Relaxed structures: Hf3Zr4TaN8

In Hf3Zr4TaN8, one Zr atom in 8 (site 1 of 2) was replaced by Sc, Ti or Bi. All runs used one cell of 32 atoms, in which the atoms and the lattice relaxed.

Hf3Zr4TaN8 (R-3m), relaxed in r2SCAN (our DFT code):
{"group": "R-3m", "cell": {"a": 6.407, "c": 15.774}, "sites": [["Hf", "9d", 0, 0.5, 0.5], ["N", "6c", 0, 0, 0.2462], ["N", "18h", 0.0016, 0.5008, 0.246], ["Ta", "3b", 0, 0, 0.5], ["Zr", "3a", 0, 0, 0], ["Zr", "9e", 0, 0.5, 0]]}

Hf3Zr4TaN8 (R-3m), relaxed in PBEsol (our DFT code):
{"group": "R-3m", "cell": {"a": 6.368, "c": 15.662}, "sites": [["Hf", "9d", 0, 0.5, 0.5], ["N", "6c", 0, 0, 0.2471], ["N", "18h", 0.0025, 0.5012, 0.2466], ["Ta", "3b", 0, 0, 0.5], ["Zr", "3a", 0, 0, 0], ["Zr", "9e", 0, 0.5, 0]]}

Hf3Zr4TaN8 (R-3m), relaxed in SG4 (VASP):
{"group": "R-3m", "cell": {"a": 6.359, "c": 15.644}, "sites": [["Hf", "9d", 0, 0.5, 0.5], ["N", "6c", 0, 0, 0.2466], ["N", "18h", 0.0016, 0.5008, 0.2464], ["Ta", "3b", 0, 0, 0.5], ["Zr", "3a", 0, 0, 0], ["Zr", "9e", 0, 0.5, 0]]}

Hf3Zr4TaN8 (R-3m), relaxed in r2SCAN+SOC (our DFT code):
{"group": "R-3m", "cell": {"a": 6.406, "c": 15.768}, "sites": [["Hf", "9d", 0, 0.5, 0.5], ["N", "6c", 0, 0, 0.2462], ["N", "18h", 0.0015, 0.5008, 0.246], ["Ta", "3b", 0, 0, 0.5], ["Zr", "3a", 0, 0, 0], ["Zr", "9e", 0, 0.5, 0]]}

Hf3Zr4TaN8 (R-3m), relaxed in HSE06 (our DFT code):
{"group": "R-3m", "cell": {"a": 6.387, "c": 15.705}, "sites": [["Hf", "9d", 0, 0.5, 0.5], ["N", "6c", 0, 0, 0.2468], ["N", "18h", 0.0014, 0.5007, 0.2467], ["Ta", "3b", 0, 0, 0.5], ["Zr", "3a", 0, 0, 0], ["Zr", "9e", 0, 0.5, 0]]}

Sc substituting for Zr (site 1 of 2) in Hf3Zr4TaN8 (R-3m), 1 in 8, relaxed in r2SCAN (our DFT code):
{"group": "R-3m", "cell": {"a": 6.406, "c": 31.439}, "sites": [["Hf", "18h", 0.0005, 0.5003, 0.7498], ["N", "6c", 0, 0, 0.123], ["N", "6c", 0, 0, 0.3766], ["N", "18h", 0.0008, 0.5004, 0.8769], ["N", "18h", 0.0019, 0.501, 0.6238], ["Sc", "3a", 0, 0, 0], ["Ta", "6c", 0, 0, 0.2497], ["Zr", "3b", 0, 0, 0.5], ["Zr", "9d", 0, 0.5, 0.5], ["Zr", "9e", 0, 0.5, 0]]}

Sc substituting for Zr (site 1 of 2) in Hf3Zr4TaN8 (R-3m), 1 in 8, relaxed in PBEsol (our DFT code):
{"group": "R-3m", "cell": {"a": 6.367, "c": 31.226}, "sites": [["Hf", "18h", 0.0004, 0.5002, 0.7498], ["N", "6c", 0, 0, 0.1234], ["N", "6c", 0, 0, 0.3762], ["N", "18h", 0.0006, 0.5003, 0.6239], ["N", "18h", 0.002, 0.501, 0.8767], ["Sc", "3a", 0, 0, 0], ["Ta", "6c", 0, 0, 0.2498], ["Zr", "3b", 0, 0, 0.5], ["Zr", "9d", 0, 0.5, 0.5], ["Zr", "9e", 0, 0.5, 0]]}

Sc substituting for Zr (site 1 of 2) in Hf3Zr4TaN8 (R-3m), 1 in 8, relaxed in SG4 (VASP):
{"group": "R-3m", "cell": {"a": 6.358, "c": 31.19}, "sites": [["Hf", "18h", 0.0005, 0.5002, 0.7498], ["N", "6c", 0, 0, 0.1232], ["N", "6c", 0, 0, 0.3765], ["N", "18h", 0.0011, 0.5005, 0.8768], ["N", "18h", 0.0011, 0.5006, 0.6238], ["Sc", "3a", 0, 0, 0], ["Ta", "6c", 0, 0, 0.2498], ["Zr", "3b", 0, 0, 0.5], ["Zr", "9d", 0, 0.5, 0.5], ["Zr", "9e", 0, 0.5, 0]]}

Sc substituting for Zr (site 1 of 2) in Hf3Zr4TaN8 (R-3m), 1 in 8, relaxed in r2SCAN+SOC (our DFT code):
{"group": "R-3m", "cell": {"a": 6.405, "c": 31.428}, "sites": [["Hf", "18h", 0.0005, 0.5002, 0.7498], ["N", "6c", 0, 0, 0.123], ["N", "6c", 0, 0, 0.3766], ["N", "18h", 0.0007, 0.5004, 0.877], ["N", "18h", 0.0022, 0.5011, 0.6238], ["Sc", "3a", 0, 0, 0], ["Ta", "6c", 0, 0, 0.2498], ["Zr", "3b", 0, 0, 0.5], ["Zr", "9d", 0, 0.5, 0.5], ["Zr", "9e", 0, 0.5, 0]]}

Sc substituting for Zr (site 1 of 2) in Hf3Zr4TaN8 (R-3m), 1 in 8, relaxed in HSE06 (our DFT code):
{"group": "R-3m", "cell": {"a": 6.386, "c": 31.312}, "sites": [["Hf", "18h", 0.0003, 0.5002, 0.7498], ["N", "6c", 0, 0, 0.1233], ["N", "6c", 0, 0, 0.3763], ["N", "18h", 0.0002, 0.5001, 0.8765], ["N", "18h", 0.0021, 0.501, 0.6241], ["Sc", "3a", 0, 0, 0], ["Ta", "6c", 0, 0, 0.2495], ["Zr", "3b", 0, 0, 0.5], ["Zr", "9d", 0, 0.5, 0.5], ["Zr", "9e", 0, 0.5, 0]]}

Ti substituting for Zr (site 1 of 2) in Hf3Zr4TaN8 (R-3m), 1 in 8, relaxed in r2SCAN (our DFT code):
{"group": "R-3m", "cell": {"a": 6.388, "c": 31.398}, "sites": [["Hf", "18h", 0.0026, 0.5013, 0.749], ["N", "6c", 0, 0, 0.123], ["N", "6c", 0, 0, 0.3765], ["N", "18h", 0.0001, 0.5001, 0.8772], ["N", "18h", 0.0033, 0.5017, 0.6243], ["Ta", "6c", 0, 0, 0.2492], ["Ti", "3a", 0, 0, 0], ["Zr", "3b", 0, 0, 0.5], ["Zr", "9d", 0, 0.5, 0.5], ["Zr", "9e", 0, 0.5, 0]]}

Ti substituting for Zr (site 1 of 2) in Hf3Zr4TaN8 (R-3m), 1 in 8, relaxed in PBEsol (our DFT code):
{"group": "R-3m", "cell": {"a": 6.348, "c": 31.189}, "sites": [["Hf", "18h", 0.0022, 0.5011, 0.7491], ["N", "6c", 0, 0, 0.1234], ["N", "6c", 0, 0, 0.3762], ["N", "18h", 0.0018, 0.5009, 0.877], ["N", "18h", 0.0035, 0.5018, 0.6246], ["Ta", "6c", 0, 0, 0.2497], ["Ti", "3a", 0, 0, 0], ["Zr", "3b", 0, 0, 0.5], ["Zr", "9d", 0, 0.5, 0.5], ["Zr", "9e", 0, 0.5, 0]]}

Ti substituting for Zr (site 1 of 2) in Hf3Zr4TaN8 (R-3m), 1 in 8, relaxed in SG4 (VASP):
{"group": "R-3m", "cell": {"a": 6.339, "c": 31.142}, "sites": [["Hf", "18h", 0.0022, 0.5011, 0.7491], ["N", "6c", 0, 0, 0.1231], ["N", "6c", 0, 0, 0.3764], ["N", "18h", 0.0008, 0.5004, 0.8771], ["N", "18h", 0.0041, 0.502, 0.6244], ["Ta", "6c", 0, 0, 0.2497], ["Ti", "3a", 0, 0, 0], ["Zr", "3b", 0, 0, 0.5], ["Zr", "9d", 0, 0.5, 0.5], ["Zr", "9e", 0, 0.5, 0]]}

Ti substituting for Zr (site 1 of 2) in Hf3Zr4TaN8 (R-3m), 1 in 8, relaxed in r2SCAN+SOC (our DFT code):
{"group": "R-3m", "cell": {"a": 6.387, "c": 31.381}, "sites": [["Hf", "18h", 0.0026, 0.5013, 0.749], ["N", "6c", 0, 0, 0.123], ["N", "6c", 0, 0, 0.3765], ["N", "18h", 0.0001, 0.5001, 0.8773], ["N", "18h", 0.0036, 0.5018, 0.6243], ["Ta", "6c", 0, 0, 0.2493], ["Ti", "3a", 0, 0, 0], ["Zr", "3b", 0, 0, 0.5], ["Zr", "9d", 0, 0.5, 0.5], ["Zr", "9e", 0, 0.5, 0]]}

Ti substituting for Zr (site 1 of 2) in Hf3Zr4TaN8 (R-3m), 1 in 8, relaxed in HSE06 (our DFT code):
{"group": "R-3m", "cell": {"a": 6.368, "c": 31.265}, "sites": [["Hf", "18h", 0.0027, 0.5014, 0.749], ["N", "6c", 0, 0, 0.1233], ["N", "6c", 0, 0, 0.3763], ["N", "18h", 0.0004, 0.5002, 0.1231], ["N", "18h", 0.0029, 0.5014, 0.6246], ["Ta", "6c", 0, 0, 0.2491], ["Ti", "3a", 0, 0, 0], ["Zr", "3b", 0, 0, 0.5], ["Zr", "9d", 0, 0.5, 0.5], ["Zr", "9e", 0, 0.5, 0]]}

Bi substituting for Zr (site 1 of 2) in Hf3Zr4TaN8 (R-3m), 1 in 8, relaxed in r2SCAN (our DFT code):
{"group": "R-3m", "cell": {"a": 6.416, "c": 32.658}, "sites": [["Bi", "3a", 0, 0, 0], ["Hf", "18h", 0, 0.5, 0.7496], ["N", "6c", 0, 0, 0.1232], ["N", "6c", 0, 0, 0.3782], ["N", "18h", 0.0102, 0.5051, 0.1245], ["N", "18h", 0.037, 0.5185, 0.386], ["Ta", "6c", 0, 0, 0.2411], ["Zr", "3b", 0, 0, 0.5], ["Zr", "9d", 0, 0.5, 0.5], ["Zr", "9e", 0, 0.5, 0]]}

Bi substituting for Zr (site 1 of 2) in Hf3Zr4TaN8 (R-3m), 1 in 8, relaxed in PBEsol (our DFT code):
{"group": "R-3m", "cell": {"a": 6.408, "c": 31.685}, "sites": [["Bi", "3a", 0, 0, 0], ["Hf", "18h", 0.0045, 0.5023, 0.2488], ["N", "6c", 0, 0, 0.1235], ["N", "6c", 0, 0, 0.3767], ["N", "18h", 0.0004, 0.5002, 0.8757], ["N", "18h", 0.0176, 0.5088, 0.3801], ["Ta", "6c", 0, 0, 0.2472], ["Zr", "3b", 0, 0, 0.5], ["Zr", "9d", 0, 0.5, 0.5], ["Zr", "9e", 0, 0.5, 0]]}

Bi substituting for Zr (site 1 of 2) in Hf3Zr4TaN8 (R-3m), 1 in 8, relaxed in SG4 (VASP):
{"group": "R-3m", "cell": {"a": 6.397, "c": 31.677}, "sites": [["Bi", "3a", 0, 0, 0], ["Hf", "18h", 0.004, 0.502, 0.2489], ["N", "6c", 0, 0, 0.1233], ["N", "6c", 0, 0, 0.377], ["N", "18h", 0.001, 0.5005, 0.1241], ["N", "18h", 0.0168, 0.5084, 0.3803], ["Ta", "6c", 0, 0, 0.247], ["Zr", "3b", 0, 0, 0.5], ["Zr", "9d", 0, 0.5, 0.5], ["Zr", "9e", 0, 0.5, 0]]}

Bi substituting for Zr (site 1 of 2) in Hf3Zr4TaN8 (R-3m), 1 in 8, relaxed in r2SCAN+SOC (our DFT code):
{"group": "R-3m", "cell": {"a": 6.424, "c": 32.539}, "sites": [["Bi", "3a", 0, 0, 0], ["Hf", "18h", 0.0005, 0.5002, 0.7496], ["N", "6c", 0, 0, 0.123], ["N", "6c", 0, 0, 0.3779], ["N", "18h", 0.0106, 0.5053, 0.1243], ["N", "18h", 0.0381, 0.5191, 0.3856], ["Ta", "6c", 0, 0, 0.2412], ["Zr", "3b", 0, 0, 0.5], ["Zr", "9d", 0, 0.5, 0.5], ["Zr", "9e", 0, 0.5, 0]]}

Bi substituting for Zr (site 1 of 2) in Hf3Zr4TaN8 (R-3m), 1 in 8, relaxed in HSE06 (our DFT code):
{"group": "R-3m", "cell": {"a": 6.396, "c": 32.537}, "sites": [["Bi", "3a", 0, 0, 0], ["Hf", "18h", 0.0001, 0.5, 0.7494], ["N", "6c", 0, 0, 0.1236], ["N", "6c", 0, 0, 0.3778], ["N", "18h", 0.0099, 0.505, 0.1246], ["N", "18h", 0.0382, 0.5191, 0.3858], ["Ta", "6c", 0, 0, 0.2407], ["Zr", "3b", 0, 0, 0.5], ["Zr", "9d", 0, 0.5, 0.5], ["Zr", "9e", 0, 0.5, 0]]}
